Relaxed structures: NaBe4As3

One point defect at a time was put into NaBe4As3: Be vacancy; As vacancy (4-fold site); H interstitial. The perfect cell has 64 atoms. Its lattice was held, and the atoms relaxed.

NaBe4As3 (P4/mmm), relaxed in PBEsol:
{"group": "P4/mmm", "cell": {"a": 3.698, "c": 9.372}, "sites": [["As", "1b", 0, 0, 0.5], ["As", "2h", 0.5, 0.5, 0.2079], ["Be", "4i", 0, 0.5, 0.3433], ["Na", "1a", 0, 0, 0]]}

A neutral Be vacancy in NaBe4As3 (P4/mmm), 64-atom cell, relaxed in r2SCAN:
{"group": "Fmm2", "cell": {"a": 14.894, "b": 14.894, "c": 18.877}, "sites": [["As", "8c", 0, 0.1212, 0.4806], ["As", "8c", 0, 0.1241, 0.2686], ["As", "8c", 0, 0.1253, 0.7698], ["As", "8c", 0, 0.1279, 0.9784], ["As", "8d", 0.1233, 0, 0.1232], ["As", "8d", 0.1251, 0, 0.6261], ["As", "16e", 0.1246, 0.2498, 0.6246], ["As", "16e", 0.2492, 0.1247, 0.4809], ["As", "16e", 0.2496, 0.1249, 0.2696], ["Be", "4a", 0, 0, 0.1989], ["Be", "4a", 0, 0, 0.551], ["Be", "4a", 0, 0, 0.7039], ["Be", "8b", 0.25, 0.25, 0.0465], ["Be", "8b", 0.25, 0.25, 0.2036], ["Be", "8c", 0, 0.2497, 0.2029], ["Be", "8c", 0, 0.25, 0.5434], ["Be", "8d", 0.2445, 0, 0.201], ["Be", "8d", 0.2485, 0, 0.0476], ["Be", "16e", 0.1219, 0.1225, 0.0449], ["Be", "16e", 0.1246, 0.1241, 0.5476], ["Be", "16e", 0.1251, 0.1235, 0.2018], ["Be", "16e", 0.1255, 0.1256, 0.7033], ["Na", "8d", 0.1205, 0, 0.8836], ["Na", "8d", 0.1267, 0, 0.3738], ["Na", "16e", 0.1225, 0.2488, 0.8776]]}

A neutral Be vacancy in NaBe4As3 (P4/mmm), 64-atom cell, relaxed in PBEsol:
{"group": "Fmm2", "cell": {"a": 14.792, "b": 14.792, "c": 18.744}, "sites": [["As", "8c", 0, 0.1211, 0.4794], ["As", "8c", 0, 0.124, 0.27], ["As", "8c", 0, 0.1254, 0.7712], ["As", "8c", 0, 0.1266, 0.9775], ["As", "8d", 0.1216, 0, 0.1222], ["As", "8d", 0.1253, 0, 0.6264], ["As", "16e", 0.1245, 0.25, 0.6246], ["As", "16e", 0.249, 0.1246, 0.4797], ["As", "16e", 0.2495, 0.1247, 0.2708], ["Be", "4a", 0, 0, 0.1996], ["Be", "4a", 0, 0, 0.5512], ["Be", "4a", 0, 0, 0.704], ["Be", "8b", 0.25, 0.25, 0.0465], ["Be", "8b", 0.25, 0.25, 0.2036], ["Be", "8c", 0, 0.2496, 0.203], ["Be", "8c", 0, 0.2497, 0.0434], ["Be", "8d", 0.244, 0, 0.2005], ["Be", "8d", 0.2485, 0, 0.0479], ["Be", "16e", 0.1224, 0.1235, 0.045], ["Be", "16e", 0.1244, 0.1241, 0.5477], ["Be", "16e", 0.1251, 0.123, 0.2017], ["Be", "16e", 0.1255, 0.1256, 0.7035], ["Na", "8d", 0.1214, 0, 0.8824], ["Na", "8d", 0.1265, 0, 0.3738], ["Na", "16e", 0.1226, 0.249, 0.8778]]}

A neutral As vacancy (4-fold site) in NaBe4As3 (P4/mmm), 64-atom cell, relaxed in r2SCAN:
{"group": "I4mm", "cell": {"a": 10.531, "c": 18.877}, "sites": [["As", "2a", 0, 0, 0.3958], ["As", "2a", 0, 0, 0.6024], ["As", "2a", 0, 0, 0.899], ["As", "4b", 0, 0.5, 0.1044], ["As", "4b", 0, 0.5, 0.3935], ["As", "8c", 0.2383, 0.2383, 0.1045], ["As", "8c", 0.249, 0.249, 0.8961], ["As", "8d", 0, 0.2479, 0.2506], ["As", "8d", 0, 0.2486, 0.7481], ["Be", "8c", 0.1154, 0.1154, 0.1766], ["Be", "8c", 0.1236, 0.1236, 0.8308], ["Be", "8c", 0.126, 0.126, 0.3306], ["Be", "8c", 0.1288, 0.1288, 0.6678], ["Be", "16e", 0.123, 0.3731, 0.1702], ["Be", "16e", 0.1247, 0.3722, 0.8293], ["Na", "8d", 0, 0.2485, 0.5005], ["Na", "8d", 0, 0.261, 0.9963]]}

A neutral As vacancy (4-fold site) in NaBe4As3 (P4/mmm), 64-atom cell, relaxed in PBEsol:
{"group": "I4mm", "cell": {"a": 10.459, "c": 18.744}, "sites": [["As", "2a", 0, 0, 0.3971], ["As", "2a", 0, 0, 0.6008], ["As", "2a", 0, 0, 0.9001], ["As", "4b", 0, 0.5, 0.1031], ["As", "4b", 0, 0.5, 0.3945], ["As", "8c", 0.2383, 0.2383, 0.1033], ["As", "8c", 0.2488, 0.2488, 0.8975], ["As", "8d", 0, 0.2479, 0.2507], ["As", "8d", 0, 0.2482, 0.748], ["Be", "8c", 0.1148, 0.1148, 0.1759], ["Be", "8c", 0.1237, 0.1237, 0.8307], ["Be", "8c", 0.1261, 0.1261, 0.3307], ["Be", "8c", 0.1288, 0.1288, 0.6674], ["Be", "16e", 0.1229, 0.3733, 0.1703], ["Be", "16e", 0.1249, 0.3719, 0.8292], ["Na", "8d", 0, 0.2495, 0.5006], ["Na", "8d", 0, 0.259, 0.9967]]}

A neutral H interstitial in NaBe4As3 (P4/mmm), 64-atom cell, spin-polarized, relaxed in r2SCAN:
{"group": "I4/mmm", "cell": {"a": 10.531, "c": 18.877}, "sites": [["As", "4e", 0, 0, 0.1444], ["As", "4e", 0, 0, 0.3557], ["As", "8g", 0, 0.5, 0.1456], ["As", "8i", 0, 0.2535, 0], ["As", "8j", 0, 0.2501, 0.5], ["As", "16m", 0.2498, 0.2498, 0.1446], ["Be", "16m", 0.1249, 0.1249, 0.0772], ["Be", "16m", 0.1253, 0.1253, 0.4219], ["Be", "32o", 0.1241, 0.3748, 0.4211], ["H", "2a", 0, 0, 0], ["Na", "16n", 0, 0.2501, 0.2502]]}

A neutral H interstitial in NaBe4As3 (P4/mmm), 64-atom cell, spin-polarized, relaxed in PBEsol:
{"group": "I4/mmm", "cell": {"a": 10.459, "c": 18.744}, "sites": [["As", "4e", 0, 0, 0.146], ["As", "4e", 0, 0, 0.3549], ["As", "8g", 0, 0.5, 0.1475], ["As", "8i", 0, 0.2554, 0], ["As", "8j", 0, 0.2504, 0.5], ["As", "16m", 0.2489, 0.2489, 0.1455], ["Be", "16m", 0.1233, 0.1233, 0.0757], ["Be", "16m", 0.1258, 0.1258, 0.422], ["Be", "32o", 0.1237, 0.3748, 0.4209], ["H", "2a", 0, 0, 0], ["Na", "16n", 0, 0.2495, 0.2504]]}
